Monoclinic Rb2I2BrCl from first principles

Rb2I2BrCl was derived from RbICl (P-1) by making a 1 + 1 superlattice of Cl and Br (100) planes (on the ordered crystal's own axes).

r2SCAN: meta-GGA DFT (our DFT code), gave the structure
HSE06: hybrid DFT (Quantum ESPRESSO), at the r2SCAN geometry

Computing times, on virtual CPUs of a shared AMD EPYC server
Method | k-points | One run
r2SCAN (our DFT code) | 6×6×2 | 97 s on 1 CPU
r2SCAN+D3(BJ) (our DFT code) | 6×6×2 | 1.7 min on 1 CPU
SCAN0 (VASP) | 3×3×1 | not given
HSE06 (Quantum ESPRESSO) | 3×3×1 | not given
One run is the wall time to compute the 6-atom cell from scratch, at fixed geometry with those k-points, plus any analysis of its bands, orbitals and charges, which differs between methods.

The HSE06 k-mesh misses a band edge, which was reached by a step of 0.31 eV along the r2SCAN bands. Spin-orbit coupling is left out of the properties listed below, though the crystal holds I. The formation energy's elemental references include the Br2 molecule and the I2 molecule.

Property | Method and value
Band gap (eV) | r2SCAN gives 2.26, HSE06 gives 2.93
Formation energy (eV/atom) | r2SCAN gives −1.514
Volume per atom (Å³) | r2SCAN gives 43.77

In r2SCAN the valence edge is mainly I p; the conduction edge is mainly I p. SCAN0 typically makes a semiconductor's gap 0.7 eV too wide. The hybrid SCAN0 in the program VASP disagrees on the band gap, giving 3.92 eV. The machine-learned potential MACE-MPA-0 disagrees on the volume per atom, giving 47.27 Å³. Rev-vdW-DF2 in the program VASP has no result, as it relaxes the crystal to another structure. LDA in the program GPAW has no result, as it relaxes the crystal to another structure.

At 0 K, r2SCAN finds a vibration that is very soft or unstable.

{"space_group": "Cm (No. 8)", "abc_angstrom": [23.291, 4.76, 4.739], "angles": [90, 90.9, 90], "sites": [["Br", "2a", 0.688, 0, 0.7564], ["Cl", "2a", 0.3126, 0, 0.2503], ["Rb", "2a", 0.8343, 0, 0.7642], ["Rb", "2a", 0.1691, 0, 0.2506], ["I", "2a", 0.555, 0, 0.5794], ["I", "2a", 0.441, 0, 0.399]]}